Relaxed structures: InAlO3

In InAlO3, every In atom was replaced by Lu or Bi. Each began in the structure of InAlO3, and the atoms and the lattice relaxed within its symmetry.

BiAlO3 (P63/mmc), unstable to distortion according to a learned potential, relaxed in PBEsol:
{"group": "P6_3/mmc", "cell": {"a": 3.501, "c": 12.046}, "sites": [["Al", "2d", "1/3", "2/3", 0.75], ["Bi", "2a", 0, 0, 0], ["O", "2b", 0, 0, 0.25], ["O", "4f", "1/3", "2/3", 0.599]]}

BiAlO3 (P63/mmc), held on the lattice of InAlO3, relaxed in PBEsol:
{"group": "P6_3/mmc", "cell": {"a": 3.254, "c": 11.896}, "sites": [["Al", "2d", "1/3", "2/3", 0.75], ["Bi", "2a", 0, 0, 0], ["O", "2b", 0, 0, 0.25], ["O", "4f", "1/3", "2/3", 0.6026]]}
